Mn4Al (I4/m)

Mn4Al was modelled from Fe4Al (I4/m) by replacing Fe by Mn.

Method
PBEsol: plane-wave DFT (VASP), gave the structure
PET-OMat-S: machine-learned potential, relaxed for itself
r2SCAN: meta-GGA DFT (GPAW), relaxed for itself

Computing times, on virtual CPUs of a shared Intel Xeon server
Method | k-points | One run
PBEsol (VASP) | 11×11×11 | not given
r2SCAN-L (VASP) | 11×11×11 | not given
r2SCAN (GPAW) | 11×11×11 | 4.5 min on 8 CPUs
PET-OMat-S | n/a | under 1 s on 1 CPU
PBEsol+DMFT (w2dynamics) | 14×14×14 | not given
One run is the wall time to compute the 5-atom cell from scratch, at fixed geometry with those k-points, plus any analysis of its bands, orbitals and charges, which differs between methods. DMFT's k-points and times are for primitive cells, which can have fewer atoms, and one run covers its bands and all the iterations of its loop.

The cell's proportions changed by 58% as it relaxed. The properties listed below are for a state with no moment on Mn. The formation energy's elemental references include antiferromagnetic fcc Mn. The density of states is a broadened average over interpolated bands, and can be 20% or more from the value at the Fermi level itself.

Properties
Property | PBEsol | PET-OMat-S | r2SCAN
Formation energy (eV/atom) | −0.125 | −0.137 | 0.225
Volume per atom (Å³) | 10.83 | 11.27 | 11.02
Bulk modulus (GPa) | n/a | 190 | n/a
Density of states at E_F (states/eV per atom) | 1.33 | n/a | 1.19

It has no band gap in PBEsol, and the states at the Fermi level are mainly Mn d. Dynamical mean-field theory (PBEsol+DMFT in w2dynamics; U = 6 eV and J = 0.76 eV on Mn d) describes the paramagnet at 600 K. Such results depend on U and J. The paramagnet is a Fermi liquid. It has a mass enhancement of 1.8 and no large unscreened d moment.

Stability
At 0 K, PET-OMat-S finds no imaginary vibration in a supercell of 40 atoms.

Structure
The crystal is tetragonal (I4/m). Its primitive cell in POSCAR format:
Mn4Al
1.0
-3.1285 3.1285 1.3833
3.1285 -3.1285 1.3833
3.1285 3.1285 -1.3833
Al Mn
1 4
Direct
0 0 0
0.1933 0.3998 0.5931
0.8067 0.6002 0.4069
0.6002 0.1933 0.7935
0.3998 0.8067 0.2065